Relaxed structures: W2MoO9

In W2MoO9 at 5 GPa, every W atom was replaced by Cr or Te. Each began in the structure of W2MoO9, and the atoms and the lattice relaxed at 5 GPa within its symmetry.

Cr2MoO9 (Cmmm), at 5 GPa, relaxed in PBE (VASP) (doubtful):
{"group": "Cmmm", "cell": {"a": 6.949, "b": 12.487, "c": 3.675}, "sites": [["Cr", "4e", 0.25, 0.25, 0], ["Mo", "2b", 0, 0.5, 0], ["O", "2c", 0, 0.5, 0.5], ["O", "4f", 0.25, 0.25, 0.5], ["O", "4i", 0, 0.2189, 0], ["O", "8p", 0.1879, 0.3901, 0]]}

Te2MoO9 (Cmmm), at 5 GPa, relaxed in PBE (VASP):
{"group": "Cmmm", "cell": {"a": 7.226, "b": 12.696, "c": 3.789}, "sites": [["Mo", "2b", 0, 0.5, 0], ["O", "2c", 0, 0.5, 0.5], ["O", "4f", 0.25, 0.25, 0.5], ["O", "4i", 0, 0.1966, 0], ["O", "8p", 0.1866, 0.3957, 0], ["Te", "4e", 0.25, 0.25, 0]]}
